Crystal record: Cu3AlRh2O6 (C2/m)

Cu3AlRh2O6 was modelled from CuRhO2 (R-3m) by replacing 33.3% of the Rh by Al in an ordered pattern.

Method
PBEsol: plane-wave DFT (VASP), gave the structure
HSEsol: hybrid DFT (VASP), at the PBEsol geometry
PET-OMAD-S: machine-learned potential, relaxed for itself

Computing times, on virtual CPUs of a shared Intel Xeon server
Method | k-points | One run
PBEsol (VASP) | 5×5×4 | 3.2 min on 1 CPU
mBJ (VASP) | 5×5×4 | 20 min on 2 CPUs
HSEsol (VASP) | 3×3×3 | 7.5 min on 8 CPUs
PET-OMAD-S | n/a | under 1 s on 1 CPU
One run is the wall time to compute the 12-atom cell from scratch, at fixed geometry with those k-points, plus any analysis of its bands, orbitals and charges, which differs between methods.

The thermal expansion is from quasi-harmonic theory to first order, for the perfect crystal. Against 85 measured crystals, PBEsol's mean coefficient was typically 8% off in insulators and 12% in metals, mostly too low, and one time in ten a quarter off or more. The phonons were computed in supercells, with k-meshes of their own. The learned potential's expansion is only a rough guide: typically 10% off PBEsol's, and at times a third or more.

Properties
Band gap (eV): PBEsol gives 0.93, HSEsol gives 2.57
Formation energy (eV/atom): PBEsol gives −1.180
Volume per atom (Å³): PBEsol gives 10.99, PET-OMAD-S gives 10.98
Mean linear thermal expansion coefficient at 300 K (10⁻⁶/K): PBEsol gives 4.61, PET-OMAD-S gives 4.67

In PBEsol the gap is indirect; the valence edge is mainly Rh d and Cu d.

Stability
At 0 K, PBEsol finds no imaginary vibration at the zone centre.

Structure
data_Cu3AlRh2O6
_symmetry_space_group_name_H-M 'C2/m'
_symmetry_Int_Tables_number 12
_cell_length_a 5.191
_cell_length_b 8.988
_cell_length_c 5.914
_cell_angle_alpha 90
_cell_angle_beta 107.08
_cell_angle_gamma 90
loop_
_atom_site_label
_atom_site_fract_x
_atom_site_fract_y
_atom_site_fract_z
O1 0.1 0.1591 0.3243
O2 0.6241 0 0.3242
Cu1 0 0.1649 0
Cu2 0 0.5 0
Al1 0 0 0.5
Rh1 0 0.3334 0.5